Relaxed structures: CoNi7

In CoNi7, every Co atom was replaced by Fe or Pt. Each began in the structure of CoNi7, and the atoms and the lattice relaxed within its symmetry.

CoNi7 (P-6m2), spin-polarized, relaxed in LDA (our DFT code):
{"group": "P-6m2", "cell": {"a": 4.844, "c": 3.961}, "sites": [["Co", "1a", 0, 0, 0], ["Ni", "1d", "1/3", "2/3", 0.5], ["Ni", "3j", 0.0001, 0.5001, 0], ["Ni", "3k", 0.3327, 0.1663, 0.5]]}

FeNi7 (P-6m2), spin-polarized, relaxed in LDA (our DFT code):
{"group": "P-6m2", "cell": {"a": 4.864, "c": 3.96}, "sites": [["Fe", "1a", 0, 0, 0], ["Ni", "1d", "1/3", "2/3", 0.5], ["Ni", "3j", 0.0011, 0.5006, 0], ["Ni", "3k", 0.3354, 0.1677, 0.5]]}

PtNi7 (P-6m2), spin-polarized, relaxed in LDA (our DFT code):
{"group": "P-6m2", "cell": {"a": 4.955, "c": 4.047}, "sites": [["Ni", "1d", "1/3", "2/3", 0.5], ["Ni", "3j", 0.0006, 0.5003, 0], ["Ni", "3k", 0.3427, 0.1713, 0.5], ["Pt", "1a", 0, 0, 0]]}

PtNi7 (P-6m2), held on the lattice of CoNi7, spin-polarized, relaxed in PBEsol (VASP):
{"group": "P-6m2", "cell": {"a": 4.896, "c": 4.007}, "sites": [["Ni", "1d", "1/3", "2/3", 0.5], ["Ni", "3j", 0.0006, 0.5003, 0], ["Ni", "3k", 0.3424, 0.1712, 0.5], ["Pt", "1a", 0, 0, 0]]}

PtNi7 (P-6m2), held on the lattice of CoNi7, spin-polarized, relaxed in LDA (our DFT code):
{"group": "P-6m2", "cell": {"a": 4.844, "c": 3.961}, "sites": [["Ni", "1d", "1/3", "2/3", 0.5], ["Ni", "3j", 0.0007, 0.5003, 0], ["Ni", "3k", 0.343, 0.1715, 0.5], ["Pt", "1a", 0, 0, 0]]}

PtNi7 (P-6m2), held on the lattice of CoNi7, spin-polarized, relaxed in r2SCAN (our DFT code):
{"group": "P-6m2", "cell": {"a": 4.915, "c": 4.035}, "sites": [["Ni", "1d", "1/3", "2/3", 0.5], ["Ni", "3j", 0.5001, 0.0002, 0], ["Ni", "3k", 0.3424, 0.1712, 0.5], ["Pt", "1a", 0, 0, 0]]}
